Crystal record: TaMnNiRh (I-4m2)

TaMnNiRh was modelled from TaMnIrRh (I-4m2) by replacing Ir by Ni.

PBEsol: plane-wave DFT (our DFT code), gave the structure
HSE06: hybrid DFT (our DFT code), relaxed for itself
PET-OMat-S: machine-learned potential, relaxed for itself
LDA: plane-wave DFT (VASP), at the PBEsol geometry

Computing times, on virtual CPUs of a shared AMD EPYC server
Method | k-points | One run
PBEsol (our DFT code) | 10×10×6 | 2.6 min on 1 CPU
LDA (VASP) | 10×10×6 | not given
TM (VASP) | 10×10×6 | not given
HSE06 (our DFT code) | 8×8×5 | 2.3 min on 12 CPUs
PET-OMat-S | n/a | under 1 s on 1 CPU
PBEsol+DMFT (w2dynamics) | 16×16×16 | not given
One run is the wall time to compute the 8-atom cell from scratch, at fixed geometry with those k-points, plus any analysis of its bands, orbitals and charges, which differs between methods. DMFT's k-points and times are for primitive cells, which can have fewer atoms, and one run covers its bands and all the iterations of its loop.

The formation energy's elemental references include antiferromagnetic fcc Mn. HSE06 tends to make a metal's bands too wide and its moments too large, so a GGA is often nearer to measurement. The density of states is a broadened average over interpolated bands, and can be 20% or more from the value at the Fermi level itself. Bulk TaMnNiRh was computed with one antiparallel order, which can lower its symmetry. At its relaxed geometry under PBEsol, the parallel order ends about 65 meV per magnetic atom higher, and no other order was tried.

The crystal is tetragonal (I-4m2). Its 8-atom cell in extended XYZ format, in Å:
8
Lattice="0 3.7329 0 -3.7329 0 0 0 0 7.5563" pbc="T T T"
Mn 0 0 3.778
Mn -1.866 1.866 0
Rh -1.866 0 1.889
Rh 0 1.866 5.667
Ta 0 0 0
Ta -1.866 1.866 3.778
Ni 0 1.866 1.889
Ni -1.866 0 5.667

At 0 K, PBEsol finds no imaginary vibration at the zone centre.

Property | PBEsol | HSE06 | PET-OMat-S | LDA
Formation energy (eV/atom) | −0.289 | −0.390 | −0.295 | n/a
Volume per atom (Å³) | 13.16 | 14.20 | 13.94 | n/a
Bulk modulus (GPa) | 221 | n/a | 170 | n/a
Density of states within 0.4 eV of E_F (states/eV per atom) | 0.83 | 0.32 | n/a | 0.91
Shear modulus (GPa) | 99 | n/a | 73 | n/a
Debye temperature from elasticity (K) | 396 | n/a | 344 | n/a

It has no band gap in PBEsol. It has none in HSE06 either. The hybrid HISS in our DFT code has no result, as it relaxes the parent to another structure. Dynamical mean-field theory (PBEsol+DMFT in w2dynamics; U = 6 eV and J = 0.76 eV on Mn d; U = 8.5 eV and J = 0.93 eV on Ni d; U = 4.5 eV and J = 0.67 eV on Rh d) describes the paramagnet at 600 K. Such results depend on U and J. The paramagnet is a bad metal, in which d electrons of Mn scatter too strongly to form quasiparticles, so it has no mass enhancement. It has unscreened d moments of up to 2.6 μB.